Crystal record: NbVMo2 (P4/mmm)

NbVMo2 was modelled from NbWMo2 (P4/mmm) by replacing W by V.

How was it computed?
Structure relaxed by r2SCAN in our DFT code. Relaxed separately: the hybrid HSE06 (our DFT code).

Computing times, on virtual CPUs of a shared AMD EPYC server
Method | k-points | One run
r2SCAN (our DFT code) | 8×8×11 | 23 s on 1 CPU
r2SCAN+rVV10 (VASP) | 8×8×11 | not given
mBEEF (VASP) | 8×8×11 | not given
HSE06 (our DFT code) | 7×7×9 | 42 s on 2 CPUs
One run is the wall time to compute the 4-atom cell from scratch, at fixed geometry with those k-points, plus any analysis of its bands, orbitals and charges, which differs between methods.

The plasma energy is the unscreened one, from the bands' slopes on the Fermi surface, which was sampled on a fine grid of its own, and not on the k-mesh. It is not the plasmon's energy, which is shifted by transitions between bands. Among metals that have been measured, Drude fits to optical data mostly come within 10% of such values for simple and noble metals. They are up to about 40% lower for transition metals and their compounds, and lower still for strongly correlated ones. The mean over directions is a root mean square. The resistivity is only the part that phonons cause in a perfect, ordered crystal, by the Boltzmann equation with harmonic phonons and no thermal expansion. In tests, half of 74 compounds measured 1.1 to 2 times r2SCAN's value, or 1.2 to 2.1 times PBEsol's, in part from their defects. A quarter measured more, carbides often several times as much, and a few about a third less than was computed. The mean over directions is the inverse of the mean conductivity, and is near a polycrystal's value. HSE06 tends to make a metal's bands too wide and its moments too large, so a GGA is often nearer to measurement.

Where are the atoms?
data_NbVMo2
_symmetry_space_group_name_H-M 'P4/mmm'
_symmetry_Int_Tables_number 123
_cell_length_a 4.44
_cell_length_b 4.44
_cell_length_c 3.149
_cell_angle_alpha 90
_cell_angle_beta 90
_cell_angle_gamma 90
loop_
_atom_site_label
_atom_site_fract_x
_atom_site_fract_y
_atom_site_fract_z
Nb1 0 0 0
Mo1 0 0.5 0.5
V1 0.5 0.5 0

What does the calculation predict?
Formation energy (eV/atom): r2SCAN gives −0.090, HSE06 gives −0.092
Volume per atom (Å³): r2SCAN gives 15.52, HSE06 gives 15.30
Resistivity from phonons at 300 K (mean over directions), in μΩ cm: r2SCAN gives 5.38
Drude plasma energy (mean over directions), in eV: r2SCAN gives 7.95

It has no band gap in r2SCAN, and the states at the Fermi level are mainly Mo d and V d. It has none in HSE06 either.

What is known of its stability?
At 0 K, r2SCAN finds no imaginary vibration in a supercell of 144 atoms.